Monoclinic RuFeO2F2 from first principles

The starting structure is that of SbFeO2F2 (C2/c), with Sb replaced by Ru.

VASP relaxed the atoms and the lattice in PBE+U, with PBE PAW potentials (O, F, Fe_pv, Ru_pv), a 520 eV cutoff, Gaussian smearing of 0.05 eV, U = 5.3 eV on Fe d and 5×4×2 k-points along the computed cell's own vectors. r2SCAN was run once at that geometry, with no U, from the same starting spins. The spins are collinear and spin–orbit coupling is left out, so no moment has an orbital part. An atom's moment is the part within a sphere round it, so the atoms' moments needn't add up to the cell's. In a test, such moments on V to Ni lay typically 0.2 to 0.4 μB from measured ordered moments. In a test, a search of spin orders like the one below ended with antiparallel spins for three in four known antiferromagnets, and with parallel ones for seven in eight ferromagnets.

Computing times, on virtual CPUs of a shared Intel Xeon server
Method | k-points | Work | Runs | Total CPU time
PBE+U (VASP) | 5×4×2 | 1 cell of 24 atoms, relaxed | 22 | 12 h
r2SCAN (VASP) | 5×4×2 | 1 cell of 24 atoms, fixed geometry | 1 | 2.3 h
A total includes any relaxation, mostly from another method's geometry, and further runs for band edges, spin states, other properties or references, whose cells and meshes can differ.

A machine-learned potential finds that the relaxed structure, once disturbed, distorts and gains about 27 meV per atom or more. The atoms moved far, or the cell changed much in shape, as it relaxed. So its bonds may not be those of the starting structure. The relaxed crystal lies within 0.1 Å of the higher symmetry Cccm. In a test of crystals so near a higher symmetry, about one in twenty had stopped over 1 meV per atom short of its minimum. The PBE+U formation energy is against the pure elements, each relaxed by the same method but with no U on Fe. It includes the fitted corrections of Wang et al. (2021) that the Materials Project uses: −0.687 eV for each O, −0.462 eV for each F and −2.256 eV for each Fe. In a test on known compounds, such values lay typically 0.05 eV per atom from measured enthalpies, and over 0.18 in one case of ten. It doesn't show whether the crystal is stable against other compounds.

The crystal is monoclinic (C2/c). Its 24-atom cell in fractional coordinates:
a, b, c = 4.985, 5.541, 12.537 Å; α, β, γ = 90.26°, 90°, 90°
O 0.0633 0.0005 0.8926
O 0.0633 0.4995 0.1074
O 0.9367 0.9995 0.1074
O 0.9367 0.5005 0.8926
O 0.5633 0.0005 0.3926
O 0.5633 0.4995 0.6074
O 0.4367 0.9995 0.6074
O 0.4367 0.5005 0.3926
F 0.0051 0.7552 0.3006
F 0.0051 0.7448 0.6994
F 0.9949 0.2448 0.6994
F 0.9949 0.2552 0.3006
F 0.5051 0.7552 0.8006
F 0.5051 0.7448 0.1994
F 0.4949 0.2448 0.1994
F 0.4949 0.2552 0.8006
Fe 0.25 0 0.75
Fe 0.75 0.5 0.75
Fe 0.75 0 0.25
Fe 0.25 0.5 0.25
Ru 0.4972 0.75 0.5
Ru 0.5028 0.25 0.5
Ru 0.9972 0.75 0
Ru 0.0028 0.25 0

Spin moments in μB, in the same order of atoms:
PBE+U: 0.06 0.06 −0.06 −0.06 −0.06 −0.06 0.06 0.06 0.00 0.00 0.00 0.00 0.00 0.00 0.00 0.00 4.34 −4.34 −4.34 4.34 −1.68 1.68 1.68 −1.68
r2SCAN: 0.08 0.08 −0.08 −0.08 −0.08 −0.08 0.08 0.08 0.00 0.00 0.00 0.00 0.00 0.00 0.00 0.00 4.17 −4.17 −4.17 4.17 −2.00 2.00 2.00 −2.00

Net spin moment of the 24-atom cell: PBE+U gives 0.00 μB, r2SCAN gives 0.00 μB
Formation energy: PBE+U gives −1.759 eV/atom
Volume: PBE+U gives 14.43 Å³ per atom

In PBE+U the state given has antiparallel spins that cancel, and a gap at the computed k-points. Its spins started with sizes of 5 μB on Fe and 2 μB on Ru. The cell was doubled to hold this order. The crystal was first relaxed from a start with parallel spins, and two other patterns of signs were then tried at that geometry. The lower lay 75 meV per atom of Fe or Ru below the first state, so it was relaxed in its turn and is the one given. The first had parallel spins, with a net moment of 24.00 μB for this cell. An order that wasn't tried may lie lower. The relaxation kept the symmetry of the atoms and their starting spins. Any distortions of under 0.02 Å were then averaged out.